Relaxed structures: Cu2InAlO4

In Cu2InAlO4, one Al atom in 4 was replaced by Zn or Ge. All runs used one cell of 32 atoms, in which the atoms and the lattice relaxed.

Cu2InAlO4 (R-3m), relaxed in r2SCAN (VASP):
{"group": "R-3m", "cell": {"a": 3.067, "c": 34.734}, "sites": [["Al", "3a", 0, 0, 0], ["Cu", "6c", 0, 0, 0.254], ["In", "3b", 0, 0, 0.5], ["O", "6c", 0, 0, 0.2008], ["O", "6c", 0, 0, 0.3074]]}

Zn substituting for Al in Cu2InAlO4 (R-3m), 1 in 4, relaxed in r2SCAN (VASP):
{"group": "R-3m", "cell": {"a": 6.218, "c": 34.563}, "sites": [["Al", "9e", 0, 0.5, 0], ["Cu", "6c", 0, 0, 0.2529], ["Cu", "18h", 0.0223, 0.5111, 0.2541], ["In", "3b", 0, 0, 0.5], ["In", "9d", 0, 0.5, 0.5], ["O", "6c", 0, 0, 0.1997], ["O", "6c", 0, 0, 0.3051], ["O", "18h", 0.0005, 0.5003, 0.2006], ["O", "18h", 0.0265, 0.5133, 0.3069], ["Zn", "3a", 0, 0, 0]]}

Zn substituting for Al in Cu2InAlO4 (R-3m), 1 in 4, relaxed in PBEsol (VASP):
{"group": "R-3m", "cell": {"a": 6.215, "c": 34.47}, "sites": [["Al", "9e", 0, 0.5, 0], ["Cu", "6c", 0, 0, 0.253], ["Cu", "18h", 0.0247, 0.5124, 0.2541], ["In", "3b", 0, 0, 0.5], ["In", "9d", 0, 0.5, 0.5], ["O", "6c", 0, 0, 0.2], ["O", "6c", 0, 0, 0.3052], ["O", "18h", 0.0006, 0.5003, 0.2007], ["O", "18h", 0.0253, 0.5127, 0.3068], ["Zn", "3a", 0, 0, 0]]}

Ge substituting for Al in Cu2InAlO4 (R-3m), 1 in 4, relaxed in r2SCAN (VASP):
{"group": "R-3m", "cell": {"a": 6.207, "c": 34.797}, "sites": [["Al", "9e", 0, 0.5, 0], ["Cu", "6c", 0, 0, 0.2533], ["Cu", "18h", 0.0194, 0.5097, 0.2534], ["Ge", "3a", 0, 0, 0], ["In", "3b", 0, 0, 0.5], ["In", "9d", 0, 0.5, 0.5], ["O", "6c", 0, 0, 0.2003], ["O", "6c", 0, 0, 0.3065], ["O", "18h", 0.0004, 0.5002, 0.2004], ["O", "18h", 0.0164, 0.5082, 0.307]]}

Ge substituting for Al in Cu2InAlO4 (R-3m), 1 in 4, relaxed in PBEsol (VASP):
{"group": "R-3m", "cell": {"a": 6.209, "c": 34.684}, "sites": [["Al", "9e", 0, 0.5, 0], ["Cu", "6c", 0, 0, 0.2535], ["Cu", "18h", 0.0203, 0.5101, 0.2534], ["Ge", "3a", 0, 0, 0], ["In", "3b", 0, 0, 0.5], ["In", "9d", 0, 0.5, 0.5], ["O", "6c", 0, 0, 0.2006], ["O", "6c", 0, 0, 0.3066], ["O", "18h", 0.0005, 0.5003, 0.2006], ["O", "18h", 0.0158, 0.5079, 0.3068]]}
